Relaxed structures: NbPd3

Films of NbPd3 with (100) faces were cut to different thicknesses. Each has the bulk's composition, and bare surfaces. The in-plane lattice was held at the bulk's, and all atoms relaxed.

The (100) surface of NbPd3 (I4/mmm), 3.9 Å film, relaxed in PBE (Quantum ESPRESSO):
8
Lattice="3.932 0 0 0 8.082 0 0 0 14.9642" pbc="T T F"
Pd 1.966 0 6.251
Pd 0 2.259 6.509
Pd 0 5.823 6.509
Nb 1.966 4.041 7.013
Nb 0 0 7.951
Pd 1.966 1.782 8.455
Pd 1.966 6.3 8.455
Pd 0 4.041 8.714

The (100) surface of NbPd3 (I4/mmm), 5.9 Å film, relaxed in PBE (Quantum ESPRESSO):
12
Lattice="3.932 0 0 0 8.082 0 0 0 16.9284" pbc="T T F"
Pd 0 2.157 6.48
Pd 0 5.925 6.48
Pd 1.966 0 6.554
Nb 1.966 4.041 6.652
Nb 0 0 8.464
Pd 1.966 2.052 8.464
Pd 0 4.041 8.464
Pd 1.966 6.03 8.464
Nb 1.966 4.041 10.277
Pd 1.966 0 10.374
Pd 0 2.157 10.448
Pd 0 5.925 10.448

The (100) surface of NbPd3 (I4/mmm), 7.9 Å film, relaxed in PBE (Quantum ESPRESSO):
16
Lattice="3.932 0 0 0 8.082 0 0 0 18.8927" pbc="T T F"
Pd 1.966 0 6.477
Pd 0 2.186 6.478
Pd 0 5.896 6.478
Nb 1.966 4.041 6.721
Nb 0 0 8.289
Pd 1.966 2.041 8.462
Pd 0 4.041 8.532
Pd 1.966 6.041 8.462
Pd 1.966 0 10.36
Pd 0 2 10.43
Pd 0 6.082 10.43
Nb 1.966 4.041 10.603
Nb 0 0 12.172
Pd 1.966 1.855 12.415
Pd 0 4.041 12.416
Pd 1.966 6.227 12.415
